Relaxed structures: AgCu2PSe4

In AgCu2PSe4, one Cu atom in 8 was replaced by Mn or Co. All runs used one cell of 32 atoms, in which the atoms and the lattice relaxed.

Mn substituting for Cu in AgCu2PSe4 (I-42m), 1 in 8, spin-polarized, relaxed in r2SCAN (VASP):
{"group": "I-4", "cell": {"a": 8.212, "c": 20.993}, "sites": [["Ag", "8g", 0.2482, 0.7509, 0.3736], ["Cu", "2a", 0, 0, 0], ["Cu", "2c", 0, 0.5, 0.25], ["Cu", "2d", 0, 0.5, 0.75], ["Cu", "4e", 0, 0, 0.252], ["Cu", "4f", 0, 0.5, 0.5056], ["Mn", "2b", 0, 0, 0.5], ["P", "8g", 0.2467, 0.247, 0.8735], ["Se", "8g", 0.0253, 0.2468, 0.9387], ["Se", "8g", 0.0255, 0.2602, 0.4398], ["Se", "8g", 0.0265, 0.7518, 0.1917], ["Se", "8g", 0.0292, 0.7485, 0.6904]]}

Mn substituting for Cu in AgCu2PSe4 (I-42m), 1 in 8, spin-polarized, relaxed in PBEsol (VASP):
{"group": "I-4", "cell": {"a": 8.089, "c": 21.02}, "sites": [["Ag", "8g", 0.2429, 0.7539, 0.3744], ["Cu", "2a", 0, 0, 0], ["Cu", "2c", 0, 0.5, 0.25], ["Cu", "2d", 0, 0.5, 0.75], ["Cu", "4e", 0, 0, 0.2519], ["Cu", "4f", 0, 0.5, 0.5064], ["Mn", "2b", 0, 0, 0.5], ["P", "8g", 0.2452, 0.7518, 0.126], ["Se", "8g", 0.0203, 0.7517, 0.1915], ["Se", "8g", 0.0212, 0.2459, 0.9383], ["Se", "8g", 0.0235, 0.2568, 0.4428], ["Se", "8g", 0.0273, 0.7485, 0.6907]]}

Co substituting for Cu in AgCu2PSe4 (I-42m), 1 in 8, spin-polarized, relaxed in r2SCAN (VASP):
{"group": "I-4", "cell": {"a": 8.182, "c": 20.853}, "sites": [["Ag", "8g", 0.2481, 0.2491, 0.6251], ["Co", "2b", 0, 0, 0.5], ["Cu", "2a", 0, 0, 0], ["Cu", "2c", 0, 0.5, 0.25], ["Cu", "2d", 0, 0.5, 0.75], ["Cu", "4e", 0, 0, 0.2498], ["Cu", "4f", 0, 0.5, 0.5007], ["P", "8g", 0.2489, 0.2502, 0.8748], ["Se", "8g", 0.0254, 0.2479, 0.4418], ["Se", "8g", 0.0267, 0.7496, 0.1898], ["Se", "8g", 0.0276, 0.2495, 0.9401], ["Se", "8g", 0.0283, 0.7498, 0.6906]]}

Co substituting for Cu in AgCu2PSe4 (I-42m), 1 in 8, spin-polarized, relaxed in PBEsol (VASP):
{"group": "I-4", "cell": {"a": 8.056, "c": 20.942}, "sites": [["Ag", "8g", 0.2482, 0.2482, 0.6247], ["Co", "2b", 0, 0, 0.5], ["Cu", "2a", 0, 0, 0], ["Cu", "2c", 0, 0.5, 0.25], ["Cu", "2d", 0, 0.5, 0.75], ["Cu", "4e", 0, 0, 0.2502], ["Cu", "4f", 0, 0.5, 0.5002], ["P", "8g", 0.249, 0.2509, 0.3752], ["Se", "8g", 0.0202, 0.2443, 0.4439], ["Se", "8g", 0.0218, 0.7498, 0.1903], ["Se", "8g", 0.0246, 0.2496, 0.9404], ["Se", "8g", 0.0251, 0.7496, 0.6907]]}
